Relaxed structures: Cd4ZnSTe4

Films of Cd4ZnSTe4 with (100) faces were cut to different thicknesses. Each has the bulk's composition, and bare surfaces. Indices refer to the conventional cell of the ordered crystal (Imm2). The in-plane lattice was held at the bulk's, and all atoms relaxed.

The (100) surface of Cd4ZnSTe4 (Imm2), 4.4 Å film, relaxed in PBEsol (VASP):
20
Lattice="31.3217 0 0 0 4.4414 0 0 0 15.2199" pbc="T T F"
Te 26.761 0 6.042
Te 1.645 0 6.128
Te 14.163 0 6.05
Te 8.381 0 6.304
S 20.692 0 6.857
Cd 2.941 2.221 7.103
Cd 15.341 2.221 7.188
Cd 27.889 2.221 7.233
Zn 9.286 2.221 7.372
Cd 21.679 2.221 7.517
Cd 6.019 0 7.703
Zn 24.947 0 7.848
Cd 12.228 0 7.987
Cd 31.002 0 8.032
Cd 18.602 0 8.117
S 5.031 2.221 8.363
Te 24.042 2.221 8.916
Te 17.305 2.221 9.092
Te 11.1 2.221 9.178
Te 29.824 2.221 9.17

The (100) surface of Cd4ZnSTe4 (Imm2), 6.7 Å film, relaxed in PBEsol (VASP) (doubtful: the cells may differ in a second way, such as a distortion that only some of them made, so their differences needn't come from the stated change):
30
Lattice="31.3217 0 0 0 4.4414 0 0 0 17.4399" pbc="T T F"
Te 1.876 0 6.238
Te 7.785 0 6.237
Te 13.91 0 6.224
Te 26.445 0 6.369
S 20.468 0 6.529
Cd 15.346 2.221 6.938
Cd 3.27 2.221 7.018
Zn 8.938 2.221 6.964
Cd 21.555 2.221 6.965
Cd 27.92 2.221 7.002
Cd 0.542 0 8.72
Cd 6.467 0 8.72
Cd 12.614 0 8.72
Cd 19.21 0 8.72
Zn 25.25 0 8.72
S 5.093 2.221 8.72
Te 10.845 2.221 8.72
Te 17.464 2.221 8.72
Te 23.729 2.221 8.72
Te 30.094 2.221 8.72
Cd 3.27 2.221 10.422
Cd 27.92 2.221 10.438
Zn 8.938 2.221 10.476
Cd 15.346 2.221 10.502
Cd 21.555 2.221 10.475
S 20.468 0 10.911
Te 26.445 0 11.071
Te 1.876 0 11.202
Te 7.785 0 11.203
Te 13.91 0 11.216

The (100) surface of Cd4ZnSTe4 (Imm2), 8.9 Å film, relaxed in PBEsol (VASP) (doubtful: the cells may differ in a second way, such as a distortion that only some of them made, so their differences needn't come from the stated change):
40
Lattice="31.3217 0 0 0 4.4414 0 0 0 19.6598" pbc="T T F"
Te 26.615 0 5.789
S 20.239 0 6.067
Te 2.314 0 6.378
Te 13.642 0 6.416
Cd 21.316 2.221 6.518
Cd 27.94 2.221 6.716
Te 7.8 0 6.843
Cd 15.08 2.221 7.155
Cd 3.435 2.221 7.55
Zn 8.894 2.221 7.675
Zn 25.112 0 7.915
Te 23.636 2.221 8.043
Cd 19.03 0 8.253
Cd 0.414 0 8.398
Te 30.004 2.221 8.539
Te 17.365 2.221 8.689
Cd 12.48 0 8.942
Cd 6.395 0 9.254
S 5.046 2.221 9.432
Te 10.802 2.221 9.424
S 20.707 0 10.227
Te 26.463 0 10.236
Cd 22.056 2.221 10.405
Cd 28.141 2.221 10.718
Te 1.704 0 10.971
Te 14.343 0 11.121
Cd 16.075 2.221 11.262
Cd 3.369 2.221 11.407
Te 7.975 0 11.616
Zn 9.451 2.221 11.745
Zn 24.555 0 11.985
Cd 19.096 0 12.109
Cd 30.741 0 12.505
Te 23.461 2.221 12.817
Cd 12.279 0 12.944
Cd 5.655 0 13.142
Te 29.302 2.221 13.244
Te 17.975 2.221 13.282
S 4.578 2.221 13.593
Te 10.954 2.221 13.87
